Relaxed structures: ZrTiPd

Films of ZrTiPd were cut with (100) or (110) faces. Each has the bulk's composition, and bare surfaces. The in-plane lattice was held at the bulk's, and all atoms relaxed.

The (100) surface of ZrTiPd (I4mm), 7.9 Å film, relaxed in r2SCAN (VASP):
15
Lattice="10.6156 0 0 0 3.1918 0 0 0 19.3589" pbc="T T F"
Pd 8.581 1.596 6.526
Ti 1.991 1.596 6.641
Zr 5.41 1.596 6.648
Zr 10.539 0 7.932
Pd 3.287 0 8.127
Ti 7.334 0 8.123
Ti 1.743 1.596 9.679
Zr 5.352 1.596 9.679
Pd 8.886 1.596 9.679
Pd 3.287 0 11.232
Ti 7.334 0 11.236
Zr 10.539 0 11.427
Ti 1.991 1.596 12.718
Zr 5.41 1.596 12.711
Pd 8.581 1.596 12.833

The (100) surface of ZrTiPd (I4mm), 7.9 Å film, relaxed in PBEsol (VASP):
15
Lattice="10.3884 0 0 0 3.1781 0 0 0 19.3589" pbc="T T F"
Pd 8.379 1.589 6.533
Ti 1.971 1.589 6.647
Zr 5.284 1.589 6.66
Zr 10.322 0 7.916
Ti 7.175 0 8.141
Pd 3.225 0 8.165
Ti 1.681 1.589 9.679
Zr 5.223 1.589 9.679
Pd 8.715 1.589 9.679
Pd 3.225 0 11.194
Ti 7.175 0 11.218
Zr 10.322 0 11.443
Ti 1.971 1.589 12.712
Zr 5.284 1.589 12.699
Pd 8.379 1.589 12.826

The (110) surface of ZrTiPd (I4mm), 11.2 Å film, relaxed in r2SCAN (VASP):
15
Lattice="4.5138 0 0 -2.2569 5.3078 0 0 0 21.9929" pbc="T T F"
Zr 0 5.202 6.529
Ti 0 1.977 6.639
Pd 2.257 3.382 6.565
Zr 0 0.019 8.725
Ti 2.257 1.922 8.733
Pd 0 3.419 8.728
Zr 2.257 0.007 10.996
Ti 0 1.917 10.996
Pd 2.257 3.419 10.996
Zr 0 0.019 13.268
Ti 2.257 1.922 13.26
Pd 0 3.419 13.265
Ti 0 1.977 15.354
Pd 2.257 3.382 15.428
Zr 0 5.202 15.464

The (110) surface of ZrTiPd (I4mm), 11.2 Å film, relaxed in PBEsol (VASP):
15
Lattice="4.4945 0 0 -2.2472 5.1942 0 0 0 21.9929" pbc="T T F"
Zr 0 5.109 6.526
Pd 2.247 3.317 6.571
Ti 0 1.942 6.658
Zr 0 0.003 8.721
Ti 2.247 1.872 8.733
Pd 0 3.346 8.779
Ti 0 1.854 10.996
Pd 2.247 3.362 10.996
Zr 0 5.19 10.996
Pd 0 3.346 13.214
Zr 0 0.003 13.271
Ti 2.247 1.872 13.26
Ti 0 1.942 15.335
Pd 2.247 3.317 15.422
Zr 0 5.109 15.467
